Relaxed structures: CaSiN2

In CaSiN2, every Ca atom was replaced by Sr, Ba or Pb. Each began in the structure of CaSiN2, and the atoms and the lattice relaxed within its symmetry.

CaSiN2 (I-42d), relaxed in MS0 (VASP):
{"group": "I-42d", "cell": {"a": 5.252, "c": 7.012}, "sites": [["Ca", "4a", 0, 0, 0], ["N", "8d", 0.144, 0.25, 0.625], ["Si", "4b", 0, 0, 0.5]]}

CaSiN2 (I-42d), relaxed in r2SCAN+rVV10 (our DFT code):
{"group": "I-42d", "cell": {"a": 5.231, "c": 6.948}, "sites": [["Ca", "4a", 0, 0, 0], ["N", "8d", 0.1474, 0.25, 0.625], ["Si", "4b", 0, 0, 0.5]]}

CaSiN2 (I-42d), relaxed in B3PW91 (VASP):
{"group": "I-42d", "cell": {"a": 5.221, "c": 7.081}, "sites": [["Ca", "4a", 0, 0, 0], ["N", "8d", 0.1455, 0.25, 0.625], ["Si", "4b", 0, 0, 0.5]]}

SrSiN2 (I-42d), relaxed in WC (GPAW):
{"group": "I-42d", "cell": {"a": 5.429, "c": 7.101}, "sites": [["N", "8d", 0.1276, 0.25, 0.625], ["Si", "4b", 0, 0, 0.5], ["Sr", "4a", 0, 0, 0]]}

SrSiN2 (I-42d), relaxed in MS0 (VASP):
{"group": "I-42d", "cell": {"a": 5.417, "c": 7.195}, "sites": [["N", "8d", 0.1215, 0.25, 0.625], ["Si", "4b", 0, 0, 0.5], ["Sr", "4a", 0, 0, 0]]}

SrSiN2 (I-42d), relaxed in r2SCAN+rVV10 (our DFT code):
{"group": "I-42d", "cell": {"a": 5.413, "c": 7.11}, "sites": [["N", "8d", 0.1235, 0.25, 0.625], ["Si", "4b", 0, 0, 0.5], ["Sr", "4a", 0, 0, 0]]}

SrSiN2 (I-42d), relaxed in B3PW91 (VASP):
{"group": "I-42d", "cell": {"a": 5.41, "c": 7.206}, "sites": [["N", "8d", 0.1219, 0.25, 0.625], ["Si", "4b", 0, 0, 0.5], ["Sr", "4a", 0, 0, 0]]}

BaSiN2 (I-42d), relaxed in MS0 (VASP):
{"group": "I-42d", "cell": {"a": 5.513, "c": 7.568}, "sites": [["Ba", "4a", 0, 0, 0], ["N", "8d", 0.091, 0.25, 0.625], ["Si", "4b", 0, 0, 0.5]]}

BaSiN2 (I-42d), relaxed in r2SCAN+rVV10 (our DFT code):
{"group": "I-42d", "cell": {"a": 5.519, "c": 7.52}, "sites": [["Ba", "4a", 0, 0, 0], ["N", "8d", 0.0901, 0.25, 0.625], ["Si", "4b", 0, 0, 0.5]]}

BaSiN2 (I-42d), relaxed in B3PW91 (VASP):
{"group": "I-42d", "cell": {"a": 5.523, "c": 7.549}, "sites": [["Ba", "4a", 0, 0, 0], ["N", "8d", 0.091, 0.25, 0.625], ["Si", "4b", 0, 0, 0.5]]}

PbSiN2 (I-42d), unstable to distortion according to a learned potential, relaxed in MS0 (VASP):
{"group": "I-42d", "cell": {"a": 5.386, "c": 7.459}, "sites": [["N", "8d", 0.1102, 0.25, 0.625], ["Pb", "4a", 0, 0, 0], ["Si", "4b", 0, 0, 0.5]]}

PbSiN2 (I-42d), unstable to distortion according to a learned potential, relaxed in r2SCAN+rVV10 (our DFT code):
{"group": "I-42d", "cell": {"a": 5.386, "c": 7.424}, "sites": [["N", "8d", 0.1117, 0.25, 0.625], ["Pb", "4a", 0, 0, 0], ["Si", "4b", 0, 0, 0.5]]}

PbSiN2 (I-42d), unstable to distortion according to a learned potential, relaxed in B3PW91 (VASP):
{"group": "I-42d", "cell": {"a": 5.392, "c": 7.463}, "sites": [["N", "8d", 0.1113, 0.25, 0.625], ["Pb", "4a", 0, 0, 0], ["Si", "4b", 0, 0, 0.5]]}

PbSiN2 (I-42d), held on the lattice of CaSiN2, relaxed in MS0 (VASP):
{"group": "I-42d", "cell": {"a": 5.253, "c": 7.007}, "sites": [["N", "8d", 0.1192, 0.25, 0.625], ["Pb", "4a", 0, 0, 0], ["Si", "4b", 0, 0, 0.5]]}

PbSiN2 (I-42d), held on the lattice of CaSiN2, relaxed in r2SCAN+rVV10 (our DFT code):
{"group": "I-42d", "cell": {"a": 5.231, "c": 6.948}, "sites": [["N", "8d", 0.1216, 0.25, 0.625], ["Pb", "4a", 0, 0, 0], ["Si", "4b", 0, 0, 0.5]]}

PbSiN2 (I-42d), held on the lattice of CaSiN2, relaxed in B3PW91 (VASP):
{"group": "I-42d", "cell": {"a": 5.221, "c": 7.081}, "sites": [["N", "8d", 0.1203, 0.25, 0.625], ["Pb", "4a", 0, 0, 0], ["Si", "4b", 0, 0, 0.5]]}
